Relaxed structures: HfO2

In HfO2, a fraction x of the Hf atoms was replaced by W. Every composition used one cell of 12 atoms with 4 of these sites, and the atoms and the lattice relaxed.

HfO2 (P21/c), relaxed in PBE (VASP):
{"group": "P2_1/c", "cell": {"a": 5.14, "b": 5.19, "c": 5.325, "beta": 99.69}, "sites": [["Hf", "4e", 0.2759, 0.0427, 0.2079], ["O", "4e", 0.0673, 0.171, 0.848], ["O", "4e", 0.449, 0.7428, 0.9775]]}

Hf3WO8 (P1), relaxed in PBE (VASP):
12
Lattice="5.0982 0.0369 -0.0634 0.0371 5.1491 -0.0031 -0.9287 -0.0096 5.2325" pbc="T T T"
O 2.802 1.32 0.077
O 4.624 4.33 0.685
Hf 1.235 0.22 1.063
Hf 3.435 2.822 1.499
O 0.072 1.721 1.803
O 1.851 3.918 2.514
O 2.434 1.267 2.68
O 4.159 3.502 3.359
Hf 0.784 2.314 3.69
W 2.966 4.946 4.119
O -0.513 0.865 4.399
O 1.391 3.833 5.108

Hf3WO8 (P1), relaxed in PBEsol (SIESTA):
12
Lattice="5.0417 0.038 -0.0596 0.038 5.1143 -0.0029 -0.9152 -0.0097 5.1765" pbc="T T T"
O 2.787 1.307 0.073
O 4.561 4.321 0.692
Hf 1.224 0.22 1.059
Hf 3.393 2.805 1.481
O 0.089 1.734 1.767
O 1.823 3.893 2.499
O 2.427 1.253 2.651
O 4.101 3.464 3.344
Hf 0.781 2.293 3.655
W 2.932 4.912 4.075
O -0.501 0.842 4.336
O 1.372 3.81 5.053

HfW3O8 (P1), relaxed in PBEsol (SIESTA):
12
Lattice="4.9316 0.0291 -0.2354 0.0291 4.7345 0.0049 -1.0682 0.0005 5.414" pbc="T T T"
O 2.833 1.155 0.003
O 4.558 3.805 0.453
W 1.274 0.285 1.049
W 3.163 2.642 1.434
O -0.156 1.418 1.984
O 1.589 3.601 2.536
O 2.293 1.178 2.666
O 3.945 3.367 3.118
Hf 0.653 2.11 3.744
W 2.728 4.525 4.172
O -0.654 0.904 4.744
O 1.13 3.596 5.199

WO2 (P21/c), relaxed in PBE (VASP):
{"group": "P2_1/c", "cell": {"a": 4.854, "b": 4.566, "c": 5.761, "beta": 105.54}, "sites": [["O", "4e", 0.0571, 0.2117, 0.8848], ["O", "4e", 0.4158, 0.7498, 0.4775], ["W", "4e", 0.3028, 0.0641, 0.2036]]}
